Crystal record: YCo9Al2 (I41/amd)

The starting structure is that of YCo9Si2 (I41/amd), with Si replaced by Al.

VASP relaxed the atoms and the lattice in PBE, with PBE PAW potentials (Al, Co, Y_sv), a 520 eV cutoff, Gaussian smearing of 0.1 eV and 5×5×5 k-points along the computed cell's own vectors. The spins are collinear and spin–orbit coupling is left out, so no moment has an orbital part. An atom's moment is the part within a sphere round it, so the atoms' moments needn't add up to the cell's. In a test, such moments on V to Ni lay typically 0.2 to 0.4 μB from measured ordered moments.

Computing times, on virtual CPUs of a shared Intel Xeon server
Method | k-points | Work | Runs | Total CPU time
PBE (VASP) | 5×5×5 | 1 cell of 24 atoms, relaxed | 2 | 88 min
A total includes any relaxation, mostly from another method's geometry, and further runs for band edges, spin states, other properties or references, whose cells and meshes can differ.

The PBE formation energy is against the pure elements, each relaxed by the same method, and has no fitted corrections. In a test on known compounds, such values lay typically 0.05 eV per atom from measured enthalpies, and over 0.18 in one case of ten. It doesn't show whether the crystal is stable against other compounds.

The crystal is tetragonal, I41/amd (No. 141, origin choice 1), with a = 9.743 Å, c = 6.421 Å. These and the sites are of the conventional cell, and the computed one has 24 atoms.

Element | Site | Position | Spin moment in PBE (μB)
Al | 8c | 0, 1/4, 0.1250 | −0.05
Co | 4a | 0, 0, 0 | 1.30
Co | 32i | 0.2090, 0.1230, 0.1966 | 1.25
Y | 4b | 0, 0, 1/2 | −0.22

Property | Method and value
Net spin moment of the 24-atom cell | PBE gives 21.09 μB
Formation energy | PBE gives −0.191 eV/atom
Volume | PBE gives 12.70 Å³ per atom

In PBE the state given has parallel spins, and no gap or one of under 0.1 eV. Its spins started with sizes of 2.5 μB on Co. The crystal was relaxed from a start with parallel spins. No other order was tried, so the true one is left open. The relaxation kept the symmetry of the atoms and their starting spins. Any distortions of under 0.02 Å were then averaged out.